Relaxed structures: TaW

In TaW, every Ta atom was replaced by Ti or Nb. Each began in the structure of TaW, and the atoms and the lattice relaxed within its symmetry.

TaW (Cmm2), relaxed in r2SCAN:
{"group": "Cmm2", "cell": {"a": 3.218, "b": 4.612, "c": 13.609}, "sites": [["Ta", "2a", 0, 0, 0.3313], ["Ta", "2a", 0, 0, 0.6633], ["Ta", "2b", 0, 0.5, 0.8383], ["W", "2a", 0, 0, 0.0052], ["W", "2b", 0, 0.5, 0.1643], ["W", "2b", 0, 0.5, 0.4976]]}

TaW (Cmm2), relaxed in r2SCAN+SOC:
{"group": "Cmm2", "cell": {"a": 3.218, "b": 4.608, "c": 13.627}, "sites": [["Ta", "2a", 0, 0, 0.3313], ["Ta", "2a", 0, 0, 0.6633], ["Ta", "2b", 0, 0.5, 0.8383], ["W", "2a", 0, 0, 0.0051], ["W", "2b", 0, 0.5, 0.1644], ["W", "2b", 0, 0.5, 0.4975]]}

TiW (Cmm2), relaxed in r2SCAN:
{"group": "Cmm2", "cell": {"a": 3.164, "b": 4.554, "c": 13.526}, "sites": [["Ti", "2a", 0, 0, 0.3326], ["Ti", "2a", 0, 0, 0.6583], ["Ti", "2b", 0, 0.5, 0.8411], ["W", "2a", 0, 0, 0.0049], ["W", "2b", 0, 0.5, 0.1663], ["W", "2b", 0, 0.5, 0.4969]]}

TiW (Cmm2), relaxed in PBEsol:
{"group": "Cmm2", "cell": {"a": 3.136, "b": 4.525, "c": 13.429}, "sites": [["Ti", "2a", 0, 0, 0.3331], ["Ti", "2a", 0, 0, 0.6587], ["Ti", "2b", 0, 0.5, 0.8402], ["W", "2a", 0, 0, 0.0042], ["W", "2b", 0, 0.5, 0.1668], ["W", "2b", 0, 0.5, 0.4971]]}

TiW (Cmm2), relaxed in r2SCAN+SOC:
{"group": "Cmm2", "cell": {"a": 3.162, "b": 4.549, "c": 13.554}, "sites": [["Ti", "2a", 0, 0, 0.3327], ["Ti", "2a", 0, 0, 0.6586], ["Ti", "2b", 0, 0.5, 0.8405], ["W", "2a", 0, 0, 0.0049], ["W", "2b", 0, 0.5, 0.1663], ["W", "2b", 0, 0.5, 0.4969]]}

NbW (Cmm2), relaxed in r2SCAN:
{"group": "Cmm2", "cell": {"a": 3.212, "b": 4.566, "c": 13.746}, "sites": [["Nb", "2a", 0, 0, 0.331], ["Nb", "2a", 0, 0, 0.6626], ["Nb", "2b", 0, 0.5, 0.8392], ["W", "2a", 0, 0, 0.0059], ["W", "2b", 0, 0.5, 0.164], ["W", "2b", 0, 0.5, 0.4973]]}

NbW (Cmm2), relaxed in r2SCAN+SOC:
{"group": "Cmm2", "cell": {"a": 3.212, "b": 4.563, "c": 13.769}, "sites": [["Nb", "2a", 0, 0, 0.3311], ["Nb", "2a", 0, 0, 0.6626], ["Nb", "2b", 0, 0.5, 0.8392], ["W", "2a", 0, 0, 0.006], ["W", "2b", 0, 0.5, 0.1639], ["W", "2b", 0, 0.5, 0.4972]]}
